Relaxed structures: Pt2Al3

Hydrostatic pressure was applied to Pt2Al3. The atoms and the lattice relaxed at each pressure.

Pt2Al3 (P-3m1), relaxed in PBE (VASP):
{"group": "P-3m1", "cell": {"a": 4.241, "c": 5.228}, "sites": [["Al", "1a", 0, 0, 0], ["Al", "2d", "1/3", "2/3", 0.6469], ["Pt", "2d", "1/3", "2/3", 0.1667]]}

Pt2Al3 (P-3m1), at 4 GPa, relaxed in PBE (VASP):
{"group": "P-3m1", "cell": {"a": 4.205, "c": 5.19}, "sites": [["Al", "1a", 0, 0, 0], ["Al", "2d", "1/3", "2/3", 0.6463], ["Pt", "2d", "1/3", "2/3", 0.1664]]}

Pt2Al3 (P-3m1), at 8 GPa, relaxed in PBE (VASP):
{"group": "P-3m1", "cell": {"a": 4.172, "c": 5.157}, "sites": [["Al", "1a", 0, 0, 0], ["Al", "2d", "1/3", "2/3", 0.6457], ["Pt", "2d", "1/3", "2/3", 0.1662]]}

Pt2Al3 (P-3m1), at 12 GPa, relaxed in PBE (VASP):
{"group": "P-3m1", "cell": {"a": 4.142, "c": 5.126}, "sites": [["Al", "1a", 0, 0, 0], ["Al", "2d", "1/3", "2/3", 0.6453], ["Pt", "2d", "1/3", "2/3", 0.1661]]}

Pt2Al3 (P-3m1), at 16 GPa, relaxed in PBE (VASP):
{"group": "P-3m1", "cell": {"a": 4.115, "c": 5.098}, "sites": [["Al", "1a", 0, 0, 0], ["Al", "2d", "1/3", "2/3", 0.6449], ["Pt", "2d", "1/3", "2/3", 0.166]]}
